Relaxed structures: Hf5Zr2N7

Hydrostatic pressure was applied to Hf5Zr2N7. The atoms and the lattice relaxed at each pressure.

Hf5Zr2N7 (C2/m), relaxed in vdW-DF-cx (SIESTA):
{"group": "C2/m", "cell": {"a": 13.977, "b": 3.199, "c": 7.867, "beta": 112.01}, "sites": [["Hf", "2a", 0, 0, 0], ["Hf", "4i", 0.0699, 0.5, 0.7129], ["Hf", "4i", 0.2135, 0.5, 0.1434], ["N", "2c", 0, 0, 0.5], ["N", "4i", 0.07, 0.5, 0.2093], ["N", "4i", 0.143, 0, 0.9278], ["N", "4i", 0.213, 0.5, 0.6511], ["Zr", "4i", 0.1449, 0, 0.4293]]}

Hf5Zr2N7 (C2/m), at 3 GPa, relaxed in PBE (VASP):
{"group": "C2/m", "cell": {"a": 13.984, "b": 3.2, "c": 7.873, "beta": 111.98}, "sites": [["Hf", "2a", 0, 0, 0], ["Hf", "4i", 0.0698, 0.5, 0.7129], ["Hf", "4i", 0.2133, 0.5, 0.1434], ["N", "2c", 0, 0, 0.5], ["N", "4i", 0.0698, 0.5, 0.2086], ["N", "4i", 0.1431, 0, 0.9277], ["N", "4i", 0.2129, 0.5, 0.6519], ["Zr", "4i", 0.145, 0, 0.4293]]}

Hf5Zr2N7 (C2/m), at 3 GPa, relaxed in vdW-DF-cx (SIESTA):
{"group": "C2/m", "cell": {"a": 13.927, "b": 3.188, "c": 7.839, "beta": 112.01}, "sites": [["Hf", "2a", 0, 0, 0], ["Hf", "4i", 0.07, 0.5, 0.713], ["Hf", "4i", 0.2135, 0.5, 0.1433], ["N", "2c", 0, 0, 0.5], ["N", "4i", 0.0701, 0.5, 0.2094], ["N", "4i", 0.143, 0, 0.9278], ["N", "4i", 0.213, 0.5, 0.6508], ["Zr", "4i", 0.1449, 0, 0.4293]]}

Hf5Zr2N7 (C2/m), at 6 GPa, relaxed in PBE (VASP):
{"group": "C2/m", "cell": {"a": 13.935, "b": 3.189, "c": 7.845, "beta": 111.97}, "sites": [["Hf", "2a", 0, 0, 0], ["Hf", "4i", 0.0698, 0.5, 0.7129], ["Hf", "4i", 0.2133, 0.5, 0.1433], ["N", "2c", 0, 0, 0.5], ["N", "4i", 0.0699, 0.5, 0.2088], ["N", "4i", 0.1431, 0, 0.9277], ["N", "4i", 0.2129, 0.5, 0.6517], ["Zr", "4i", 0.145, 0, 0.4293]]}

Hf5Zr2N7 (C2/m), at 6 GPa, relaxed in vdW-DF-cx (SIESTA):
{"group": "C2/m", "cell": {"a": 13.878, "b": 3.177, "c": 7.812, "beta": 112.0}, "sites": [["Hf", "2a", 0, 0, 0], ["Hf", "4i", 0.07, 0.5, 0.713], ["Hf", "4i", 0.2135, 0.5, 0.1432], ["N", "2c", 0, 0, 0.5], ["N", "4i", 0.0701, 0.5, 0.2095], ["N", "4i", 0.143, 0, 0.9277], ["N", "4i", 0.213, 0.5, 0.6508], ["Zr", "4i", 0.1449, 0, 0.4292]]}

Hf5Zr2N7 (C2/m), at 9 GPa, relaxed in PBE (VASP):
{"group": "C2/m", "cell": {"a": 13.888, "b": 3.178, "c": 7.818, "beta": 111.97}, "sites": [["Hf", "2a", 0, 0, 0], ["Hf", "4i", 0.0698, 0.5, 0.7129], ["Hf", "4i", 0.2134, 0.5, 0.1433], ["N", "2c", 0, 0, 0.5], ["N", "4i", 0.0699, 0.5, 0.2089], ["N", "4i", 0.1431, 0, 0.9277], ["N", "4i", 0.2129, 0.5, 0.6516], ["Zr", "4i", 0.145, 0, 0.4293]]}

Hf5Zr2N7 (C2/m), at 9 GPa, relaxed in r2SCAN (VASP):
{"group": "C2/m", "cell": {"a": 13.838, "b": 3.166, "c": 7.799, "beta": 112.02}, "sites": [["Hf", "2a", 0, 0, 0], ["Hf", "4i", 0.0693, 0.5, 0.7128], ["Hf", "4i", 0.2129, 0.5, 0.1435], ["N", "2c", 0, 0, 0.5], ["N", "4i", 0.0696, 0.5, 0.208], ["N", "4i", 0.1433, 0, 0.9276], ["N", "4i", 0.2122, 0.5, 0.6537], ["Zr", "4i", 0.1458, 0, 0.4294]]}

Hf5Zr2N7 (C2/m), at 9 GPa, relaxed in vdW-DF-cx (SIESTA):
{"group": "C2/m", "cell": {"a": 13.834, "b": 3.167, "c": 7.786, "beta": 112.01}, "sites": [["Hf", "2a", 0, 0, 0], ["Hf", "4i", 0.07, 0.5, 0.713], ["Hf", "4i", 0.2136, 0.5, 0.1433], ["N", "2c", 0, 0, 0.5], ["N", "4i", 0.0701, 0.5, 0.2096], ["N", "4i", 0.143, 0, 0.9277], ["N", "4i", 0.2131, 0.5, 0.6507], ["Zr", "4i", 0.1448, 0, 0.4292]]}
